Computed properties of Li2VCoS4 (C2/m)

Li2VCoS4 was built from Li2VFeS4 (C2/m; itself made from LiVS2 by substitution) by replacing Fe by Co.

Structure relaxed by PBEsol in the program VASP. Relaxed separately: the machine-learned potential SevenNet-0.

Computing times, on virtual CPUs of a shared server
Method | k-points | One run
PBEsol (VASP) | 12×8×12 | 3.8 min on 16 CPUs
SevenNet-0 | n/a | under 1 s on 1 CPU
One run is the wall time to compute the 8-atom cell from scratch, at fixed geometry with those k-points, plus any analysis of its bands, orbitals and charges, which differs between methods.

A machine-learned potential finds that this structure, once disturbed, distorts and gains at least 5 meV per atom. The density of states is a broadened average over interpolated bands, and can be 20% or more from the value at the Fermi level itself. The formation energy's elemental references include the S8 molecule. The spins were started parallel, and another order may lie lower.

Property | Method and value
Formation energy (eV/atom) | PBEsol gives −0.961, SevenNet-0 gives −0.892
Spin moment per atom (μB) | PBEsol gives 0.25
Volume per atom (Å³) | PBEsol gives 14.44, SevenNet-0 gives 14.93
Bulk modulus (GPa) | SevenNet-0 gives 54
Density of states at E_F (states/eV per atom) | PBEsol gives 0.41

It has no band gap in PBEsol.

At 0 K, SevenNet-0 finds it unstable, with imaginary vibration at the zone centre (down to 90i cm⁻¹).

{"space_group": "C2/m (No. 12)", "abc_angstrom": [13.046, 3.358, 5.909], "angles": [90, 116.77, 90], "sites": [["Li", "4i", 0.2482, 0, 0.2465], ["S", "4i", 0.1115, 0, 0.7906], ["S", "4i", 0.6061, 0, 0.2614], ["V", "2d", 0, 0.5, 0.5], ["Co", "2a", 0, 0, 0]]}